Relaxed structures: ScAgZn2

In ScAgZn2, every Zn atom was replaced by Cd or In. Each began in the structure of ScAgZn2, and the atoms and the lattice relaxed within its symmetry.

ScAgZn2 (Fm-3m), relaxed in r2SCAN-L (VASP):
{"group": "Fm-3m", "cell": {"a": 6.432}, "sites": [["Ag", "4b", 0, 0, 0.5], ["Sc", "4a", 0, 0, 0], ["Zn", "8c", 0.25, 0.25, 0.25]]}

ScAgZn2 (Fm-3m), relaxed in HSE06 (our DFT code):
{"group": "Fm-3m", "cell": {"a": 6.457}, "sites": [["Ag", "4b", 0, 0, 0.5], ["Sc", "4a", 0, 0, 0], ["Zn", "8c", 0.25, 0.25, 0.25]]}

ScAgZn2 (Fm-3m), relaxed in HSE03 (our DFT code):
{"group": "Fm-3m", "cell": {"a": 6.465}, "sites": [["Ag", "4b", 0, 0, 0.5], ["Sc", "4a", 0, 0, 0], ["Zn", "8c", 0.25, 0.25, 0.25]]}

ScAgCd2 (Fm-3m), relaxed in PBEsol (Quantum ESPRESSO):
{"group": "Fm-3m", "cell": {"a": 6.721}, "sites": [["Ag", "4b", 0, 0, 0.5], ["Cd", "8c", 0.25, 0.25, 0.25], ["Sc", "4a", 0, 0, 0]]}

ScAgCd2 (Fm-3m), relaxed in LDA (our DFT code):
{"group": "Fm-3m", "cell": {"a": 6.635}, "sites": [["Ag", "4b", 0, 0, 0.5], ["Cd", "8c", 0.25, 0.25, 0.25], ["Sc", "4a", 0, 0, 0]]}

ScAgCd2 (Fm-3m), relaxed in r2SCAN-L (VASP):
{"group": "Fm-3m", "cell": {"a": 6.841}, "sites": [["Ag", "4b", 0, 0, 0.5], ["Cd", "8c", 0.25, 0.25, 0.25], ["Sc", "4a", 0, 0, 0]]}

ScAgCd2 (Fm-3m), relaxed in rSCAN (VASP):
{"group": "Fm-3m", "cell": {"a": 6.806}, "sites": [["Ag", "4b", 0, 0, 0.5], ["Cd", "8c", 0.25, 0.25, 0.25], ["Sc", "4a", 0, 0, 0]]}

ScAgCd2 (Fm-3m), relaxed in HSE06 (our DFT code):
{"group": "Fm-3m", "cell": {"a": 6.844}, "sites": [["Ag", "4b", 0, 0, 0.5], ["Cd", "8c", 0.25, 0.25, 0.25], ["Sc", "4a", 0, 0, 0]]}

ScAgCd2 (Fm-3m), relaxed in HSE03 (our DFT code):
{"group": "Fm-3m", "cell": {"a": 6.853}, "sites": [["Ag", "4b", 0, 0, 0.5], ["Cd", "8c", 0.25, 0.25, 0.25], ["Sc", "4a", 0, 0, 0]]}

ScAgIn2 (Fm-3m), relaxed in LDA (our DFT code):
{"group": "Fm-3m", "cell": {"a": 6.8}, "sites": [["Ag", "4b", 0, 0, 0.5], ["In", "8c", 0.25, 0.25, 0.25], ["Sc", "4a", 0, 0, 0]]}

ScAgIn2 (Fm-3m), relaxed in r2SCAN-L (VASP):
{"group": "Fm-3m", "cell": {"a": 7.008}, "sites": [["Ag", "4b", 0, 0, 0.5], ["In", "8c", 0.25, 0.25, 0.25], ["Sc", "4a", 0, 0, 0]]}

ScAgIn2 (Fm-3m), relaxed in rSCAN (VASP):
{"group": "Fm-3m", "cell": {"a": 6.977}, "sites": [["Ag", "4b", 0, 0, 0.5], ["In", "8c", 0.25, 0.25, 0.25], ["Sc", "4a", 0, 0, 0]]}

ScAgIn2 (Fm-3m), relaxed in HSE06 (our DFT code):
{"group": "Fm-3m", "cell": {"a": 6.999}, "sites": [["Ag", "4b", 0, 0, 0.5], ["In", "8c", 0.25, 0.25, 0.25], ["Sc", "4a", 0, 0, 0]]}

ScAgIn2 (Fm-3m), relaxed in HSE03 (our DFT code):
{"group": "Fm-3m", "cell": {"a": 7.009}, "sites": [["Ag", "4b", 0, 0, 0.5], ["In", "8c", 0.25, 0.25, 0.25], ["Sc", "4a", 0, 0, 0]]}

ScAgCd2 (Fm-3m), held on the lattice of ScAgZn2, relaxed in r2SCAN (our DFT code):
{"group": "Fm-3m", "cell": {"a": 6.399}, "sites": [["Ag", "4b", 0, 0, 0.5], ["Cd", "8c", 0.25, 0.25, 0.25], ["Sc", "4a", 0, 0, 0]]}

ScAgCd2 (Fm-3m), held on the lattice of ScAgZn2, relaxed in PBEsol (Quantum ESPRESSO):
{"group": "Fm-3m", "cell": {"a": 6.339}, "sites": [["Ag", "4b", 0, 0, 0.5], ["Cd", "8c", 0.25, 0.25, 0.25], ["Sc", "4a", 0, 0, 0]]}

ScAgCd2 (Fm-3m), held on the lattice of ScAgZn2, relaxed in LDA (our DFT code):
{"group": "Fm-3m", "cell": {"a": 6.26}, "sites": [["Ag", "4b", 0, 0, 0.5], ["Cd", "8c", 0.25, 0.25, 0.25], ["Sc", "4a", 0, 0, 0]]}

ScAgCd2 (Fm-3m), held on the lattice of ScAgZn2, relaxed in r2SCAN-L (VASP):
{"group": "Fm-3m", "cell": {"a": 6.432}, "sites": [["Ag", "4b", 0, 0, 0.5], ["Cd", "8c", 0.25, 0.25, 0.25], ["Sc", "4a", 0, 0, 0]]}

ScAgCd2 (Fm-3m), held on the lattice of ScAgZn2, relaxed in rSCAN (VASP):
{"group": "Fm-3m", "cell": {"a": 6.399}, "sites": [["Ag", "4b", 0, 0, 0.5], ["Cd", "8c", 0.25, 0.25, 0.25], ["Sc", "4a", 0, 0, 0]]}

ScAgCd2 (Fm-3m), held on the lattice of ScAgZn2, relaxed in HSE06 (our DFT code):
{"group": "Fm-3m", "cell": {"a": 6.457}, "sites": [["Ag", "4b", 0, 0, 0.5], ["Cd", "8c", 0.25, 0.25, 0.25], ["Sc", "4a", 0, 0, 0]]}

ScAgCd2 (Fm-3m), held on the lattice of ScAgZn2, relaxed in HSE03 (our DFT code):
{"group": "Fm-3m", "cell": {"a": 6.465}, "sites": [["Ag", "4b", 0, 0, 0.5], ["Cd", "8c", 0.25, 0.25, 0.25], ["Sc", "4a", 0, 0, 0]]}
